Relaxed structures: Au4NF

Hydrostatic pressure was applied to Au4NF. The atoms and the lattice relaxed at each pressure.

Au4NF (P-43m), unstable to distortion according to a learned potential, relaxed in PBEsol (GPAW) (doubtful):
{"group": "P-43m", "cell": {"a": 4.81}, "sites": [["Au", "4e", 0.2382, 0.2382, 0.7618], ["F", "1b", 0.5, 0.5, 0.5], ["N", "1a", 0, 0, 0]]}

Au4NF (P-43m), at 2.5 GPa, relaxed in PBEsol (GPAW) (doubtful):
{"group": "P-43m", "cell": {"a": 4.768}, "sites": [["Au", "4e", 0.2389, 0.2389, 0.7611], ["F", "1b", 0.5, 0.5, 0.5], ["N", "1a", 0, 0, 0]]}

Au4NF (P-43m), at 5 GPa, relaxed in PBEsol (GPAW) (doubtful):
{"group": "P-43m", "cell": {"a": 4.733}, "sites": [["Au", "4e", 0.2395, 0.2395, 0.7605], ["F", "1b", 0.5, 0.5, 0.5], ["N", "1a", 0, 0, 0]]}

Au4NF (P-43m), at 10 GPa, relaxed in PBEsol (GPAW) (doubtful):
{"group": "P-43m", "cell": {"a": 4.673}, "sites": [["Au", "4e", 0.2404, 0.2404, 0.7596], ["F", "1b", 0.5, 0.5, 0.5], ["N", "1a", 0, 0, 0]]}
